Relaxed structures: CoPt3Cu3

Biaxial strain was applied to CoPt3Cu3 in the (001) plane. Positive strain is tensile. Indices refer to the conventional cell of the ordered crystal (Imm2). The atoms and the rest of the lattice relaxed, so that the only stress is the imposed one.

CoPt3Cu3 (Imm2), +0.75% biaxial strain in the (001) plane, spin-polarized, relaxed in PBEsol (VASP):
{"group": "Imm2", "cell": {"a": 2.684, "b": 3.711, "c": 18.459}, "sites": [["Co", "2a", 0, 0, 0.7161], ["Cu", "2a", 0, 0, 0.151], ["Cu", "2a", 0, 0, 0.2813], ["Cu", "2a", 0, 0, 0.8496], ["Pt", "2a", 0, 0, 0.0006], ["Pt", "2a", 0, 0, 0.4198], ["Pt", "2a", 0, 0, 0.5815]]}

CoPt3Cu3 (Imm2), +1.5% biaxial strain in the (001) plane, spin-polarized, relaxed in PBEsol (VASP):
{"group": "Imm2", "cell": {"a": 2.704, "b": 3.739, "c": 18.316}, "sites": [["Co", "2a", 0, 0, 0.7161], ["Cu", "2a", 0, 0, 0.1504], ["Cu", "2a", 0, 0, 0.2813], ["Cu", "2a", 0, 0, 0.8502], ["Pt", "2a", 0, 0, 0.0006], ["Pt", "2a", 0, 0, 0.4203], ["Pt", "2a", 0, 0, 0.5811]]}

CoPt3Cu3 (Imm2), +2.25% biaxial strain in the (001) plane, spin-polarized, relaxed in PBEsol (VASP):
{"group": "Imm2", "cell": {"a": 2.724, "b": 3.766, "c": 18.19}, "sites": [["Co", "2a", 0, 0, 0.716], ["Cu", "2a", 0, 0, 0.1499], ["Cu", "2a", 0, 0, 0.2813], ["Cu", "2a", 0, 0, 0.8508], ["Pt", "2a", 0, 0, 0.0006], ["Pt", "2a", 0, 0, 0.4207], ["Pt", "2a", 0, 0, 0.5807]]}

CoPt3Cu3 (Imm2), +2.25% biaxial strain in the (001) plane, other dimensions held, spin-polarized, relaxed in PBEsol (VASP):
{"group": "Imm2", "cell": {"a": 2.724, "b": 3.766, "c": 18.615}, "sites": [["Co", "2a", 0, 0, 0.7155], ["Cu", "2a", 0, 0, 0.1502], ["Cu", "2a", 0, 0, 0.2815], ["Cu", "2a", 0, 0, 0.8505], ["Pt", "2a", 0, 0, 0.0007], ["Pt", "2a", 0, 0, 0.4205], ["Pt", "2a", 0, 0, 0.5811]]}
